TaCoPtAl (P4mm)

TaCoPtAl was built from TaRuPtAl (P4mm; itself made from RuAl by substitution) by replacing Ru by Co.

We optimised the atoms and lattice with plane-wave PBEsol in VASP, keeping the symmetry.

Computing times, on virtual CPUs of a shared server
Method | k-points | One run
PBEsol (VASP) | 14×14×6 | 81 s on 1 CPU
r2SCAN+rVV10 (VASP) | 14×14×6 | 15 min on 1 CPU
One run is the wall time to compute the 4-atom cell from scratch, at fixed geometry with those k-points, plus any analysis of its bands, orbitals and charges, which differs between methods.

The properties listed below are for a state with no moment on Co. The plasma energy is the unscreened one, from the bands' slopes on the Fermi surface, which was sampled on a fine grid of its own, and not on the k-mesh. It is not the plasmon's energy, which is shifted by transitions between bands. Among metals that have been measured, Drude fits to optical data mostly come within 10% of such values for simple and noble metals. They are up to about 40% lower for transition metals and their compounds, and lower still for strongly correlated ones. The mean over directions is a root mean square. Spin-orbit coupling can matter with Pt and Ta: in tests on metals with 5d elements, it lowered the plasma energy by 5% typically and 17% at most. The product ρλ of resistivity and mean free path follows from the Fermi surface alone, which was sampled on a fine grid of its own, and not on the k-mesh. It assumes one mean free path λ for all electrons, and gives neither ρ nor λ by itself. The smaller it is, the less resistivity a thin film's or wire's surfaces add. As a guide to real films it is rough: among metals that have been measured, fits to resistivity against thickness match it for some, and are larger for most, at times tenfold. The mean over directions is a harmonic one, and can be far from the value in any one direction: here the values in the basal plane and along c differ by a factor of up to 1.7. Spin-orbit coupling can matter with Pt and Ta: in tests on W and Pt, it raised ρλ by 10 to 25%.

The crystal is tetragonal (P4mm). Its primitive cell in extended XYZ format, in Å:
4
Lattice="2.807 0 0 0 2.807 0 0 0 6.9367" pbc="T T T"
Al 0 0 6.77
Co 1.404 1.404 5.384
Ta 0 0 3.628
Pt 1.404 1.404 1.559

At 0 K, PBEsol finds no imaginary vibration at the zone centre.

Property | PBEsol
Formation energy (eV/atom) | −0.645
Volume per atom (Å³) | 13.66
Drude plasma energy (mean over directions), in eV | 4.46
Resistivity times mean free path, ρλ (mean over directions), in 10⁻¹⁶ Ω m² | 13.4

It has no band gap in PBEsol, and the states at the Fermi level are mainly Co d and Ta d. The machine-learned potential SevenNet-l3i5 has no result, as it relaxes the parent to another structure.